Relaxed structures: Fe3CoPtNi

One point defect at a time was put into Fe3CoPtNi: Co-on-Fe antisite (next to 3 Co, 6 Fe, 3 Ni and 2 Pt); Ni vacancy. The perfect cell has 36 atoms. Its lattice was held, and the atoms relaxed.

A neutral Co-on-Fe antisite (next to 3 Co, 6 Fe, 3 Ni and 2 Pt) in Fe3CoPtNi (P3m1), 36-atom cell, spin-polarized, relaxed in LDA:
{"group": "P31m", "cell": {"a": 6.883, "c": 9.92}, "sites": [["Co", "1a", 0, 0, 0.0012], ["Co", "3c", 0, 0.6662, 0.3652], ["Co", "3c", 0, 0.6685, 0.8653], ["Fe", "1a", 0, 0, 0.501], ["Fe", "2b", "1/3", "2/3", 0.0009], ["Fe", "2b", "1/3", "2/3", 0.5008], ["Fe", "3c", 0, 0.333, 0.3987], ["Fe", "3c", 0, 0.3346, 0.8981], ["Fe", "3c", 0, 0.6665, 0.0988], ["Fe", "3c", 0, 0.6667, 0.5986], ["Ni", "3c", 0, 0.3325, 0.1366], ["Ni", "3c", 0, 0.3336, 0.6371], ["Pt", "1a", 0, 0, 0.2499], ["Pt", "1a", 0, 0, 0.7503], ["Pt", "2b", "1/3", "2/3", 0.2495], ["Pt", "2b", "1/3", "2/3", 0.75]]}

A neutral Ni vacancy in Fe3CoPtNi (P3m1), 36-atom cell, spin-polarized, relaxed in LDA:
{"group": "P31m", "cell": {"a": 6.883, "c": 9.92}, "sites": [["Co", "3c", 0, 0.3289, 0.3691], ["Co", "3c", 0, 0.3338, 0.8631], ["Fe", "1a", 0, 0, 0.4148], ["Fe", "1a", 0, 0, 0.8922], ["Fe", "2b", "1/3", "2/3", 0.3939], ["Fe", "2b", "1/3", "2/3", 0.8995], ["Fe", "3c", 0, 0.3031, 0.6032], ["Fe", "3c", 0, 0.334, 0.0985], ["Fe", "3c", 0, 0.6507, 0.5002], ["Fe", "3c", 0, 0.6684, 0.9997], ["Ni", "1a", 0, 0, 0.1362], ["Ni", "2b", "1/3", "2/3", 0.1362], ["Ni", "2b", "1/3", "2/3", 0.6326], ["Pt", "3c", 0, 0.6662, 0.7477], ["Pt", "3c", 0, 0.6675, 0.2501]]}
